Relaxed structures: AuScO2

In AuScO2, one Sc atom in 7 was replaced by Sn or Pb. All runs used one cell of 28 atoms, in which the atoms and the lattice relaxed.

Sn substituting for Sc in AuScO2 (R-3m), 1 in 7, spin-polarized, relaxed in PBEsol (VASP):
{"group": "R-3", "cell": {"a": 8.597, "c": 18.235}, "sites": [["Au", "3a", 0, 0, 0], ["Au", "18f", 0.048, 0.2427, 0.668], ["O", "6c", 0, 0, 0.1117], ["O", "18f", 0.0453, 0.2368, 0.7793], ["O", "18f", 0.0498, 0.2474, 0.5564], ["Sc", "18f", 0.0445, 0.2347, 0.1665], ["Sn", "3b", 0, 0, 0.5]]}

Pb substituting for Sc in AuScO2 (R-3m), 1 in 7, spin-polarized, relaxed in PBEsol (VASP):
{"group": "R-3", "cell": {"a": 8.681, "c": 18.251}, "sites": [["Au", "3b", 0, 0, 0.5], ["Au", "18f", 0.0483, 0.7933, 0.1683], ["O", "6c", 0, 0, 0.3882], ["O", "18f", 0.0419, 0.807, 0.2783], ["O", "18f", 0.0555, 0.7802, 0.0588], ["Pb", "3a", 0, 0, 0], ["Sc", "18f", 0.0426, 0.8095, 0.6663]]}
